Relaxed structures: Nb4AlC3

The amount of O in Nb4AlC3 was varied, by putting it in place of one C atom (site 1 of 2) in cells of 64 and 16 atoms. In each cell the atoms and the lattice relaxed.

O substituting for C (site 1 of 2) in Nb4AlC3 (P63/mmc), 4.17% O, relaxed in r2SCAN:
{"group": "P-3m1", "cell": {"a": 6.292, "c": 24.244}, "sites": [["Al", "2d", "1/3", "2/3", 0.7498], ["Al", "6i", 0.1664, 0.3328, 0.2498], ["C", "1b", 0, 0, 0.5], ["C", "2d", "1/3", "2/3", 0.1098], ["C", "2d", "1/3", "2/3", 0.3917], ["C", "3e", 0, 0.5, 0], ["C", "3f", 0, 0.5, 0.5], ["C", "6i", 0.1661, 0.3323, 0.8923], ["C", "6i", 0.1666, 0.3332, 0.6084], ["Nb", "2c", 0, 0, 0.1564], ["Nb", "2c", 0, 0, 0.343], ["Nb", "2d", "1/3", "2/3", 0.5552], ["Nb", "2d", "1/3", "2/3", 0.9447], ["Nb", "6i", 0.0001, 0.5, 0.6571], ["Nb", "6i", 0.0004, 0.5002, 0.157], ["Nb", "6i", 0.1667, 0.3333, 0.4449], ["Nb", "6i", 0.1743, 0.3487, 0.0562], ["O", "1a", 0, 0, 0]]}

O substituting for C (site 1 of 2) in Nb4AlC3 (P63/mmc), 4.17% O, relaxed in PBEsol:
{"group": "P-3m1", "cell": {"a": 6.25, "c": 24.1}, "sites": [["Al", "2d", "1/3", "2/3", 0.7499], ["Al", "6i", 0.1665, 0.3329, 0.2498], ["C", "1b", 0, 0, 0.5], ["C", "2d", "1/3", "2/3", 0.1092], ["C", "2d", "1/3", "2/3", 0.3917], ["C", "3e", 0, 0.5, 0], ["C", "3f", 0, 0.5, 0.5], ["C", "6i", 0.1664, 0.3328, 0.8922], ["C", "6i", 0.1666, 0.3332, 0.6084], ["Nb", "2c", 0, 0, 0.1563], ["Nb", "2c", 0, 0, 0.3432], ["Nb", "2d", "1/3", "2/3", 0.5551], ["Nb", "2d", "1/3", "2/3", 0.945], ["Nb", "6i", 0.0001, 0.5, 0.6569], ["Nb", "6i", 0.0005, 0.5003, 0.1567], ["Nb", "6i", 0.1667, 0.3334, 0.445], ["Nb", "6i", 0.173, 0.346, 0.0561], ["O", "1a", 0, 0, 0]]}

O substituting for C (site 1 of 2) in Nb4AlC3 (P63/mmc), 4.17% O, relaxed in HSE06:
{"group": "P-3m1", "cell": {"a": 6.257, "c": 24.126}, "sites": [["Al", "2d", "1/3", "2/3", 0.7498], ["Al", "6i", 0.1668, 0.3337, 0.2498], ["C", "1b", 0, 0, 0.5], ["C", "2d", "1/3", "2/3", 0.1093], ["C", "2d", "1/3", "2/3", 0.3919], ["C", "3e", 0, 0.5, 0], ["C", "3f", 0, 0.5, 0.5], ["C", "6i", 0.1663, 0.3325, 0.8925], ["C", "6i", 0.1666, 0.3331, 0.6081], ["Nb", "2c", 0, 0, 0.1563], ["Nb", "2c", 0, 0, 0.3433], ["Nb", "2d", "1/3", "2/3", 0.5552], ["Nb", "2d", "1/3", "2/3", 0.9447], ["Nb", "6i", 0.0001, 0.5, 0.6567], ["Nb", "6i", 0.0012, 0.5006, 0.1564], ["Nb", "6i", 0.1666, 0.3333, 0.4449], ["Nb", "6i", 0.1737, 0.3474, 0.0563], ["O", "1a", 0, 0, 0]]}

O substituting for C (site 1 of 2) in Nb4AlC3 (P63/mmc), 16.7% O, relaxed in r2SCAN:
16
Lattice="3.1512 0 0 -1.5756 2.729 0 0 0 24.3295" pbc="T T T"
O 0 0 0
Nb 0 1.819 1.523
C 1.576 0.91 2.662
Nb 0 0 3.833
Al 0 1.819 6.115
Nb 0 0 8.359
C 1.576 0.91 9.539
Nb 0 1.819 10.828
C 0 0 12.165
Nb 1.576 0.91 13.502
C 0 1.819 14.791
Nb 0 0 15.971
Al 1.576 0.91 18.215
Nb 0 0 20.497
C 0 1.819 21.668
Nb 1.576 0.91 22.807

O substituting for C (site 1 of 2) in Nb4AlC3 (P63/mmc), 16.7% O, relaxed in PBEsol:
16
Lattice="3.1289 0 0 -1.5645 2.7097 0 0 0 24.1999" pbc="T T T"
O 0 0 0
Nb 0 1.806 1.499
C 1.564 0.903 2.652
Nb 0 0 3.807
Al 0 1.806 6.083
Nb 0 0 8.319
C 1.564 0.903 9.49
Nb 0 1.806 10.773
C 0 0 12.1
Nb 1.564 0.903 13.427
C 0 1.806 14.71
Nb 0 0 15.881
Al 1.564 0.903 18.117
Nb 0 0 20.392
C 0 1.806 21.548
Nb 1.564 0.903 22.701

O substituting for C (site 1 of 2) in Nb4AlC3 (P63/mmc), 16.7% O, relaxed in HSE06:
16
Lattice="3.1339 0 0 -1.5669 2.714 0 0 0 24.224" pbc="T T T"
O 0 0 0
Nb 0 1.809 1.52
C 1.567 0.905 2.654
Nb 0 0 3.808
Al 0 1.809 6.093
Nb 0 0 8.335
C 1.567 0.905 9.505
Nb 0 1.809 10.783
C 0 0 12.112
Nb 1.567 0.905 13.441
C 0 1.809 14.719
Nb 0 0 15.889
Al 1.567 0.905 18.131
Nb 0 0 20.416
C 0 1.809 21.57
Nb 1.567 0.905 22.704
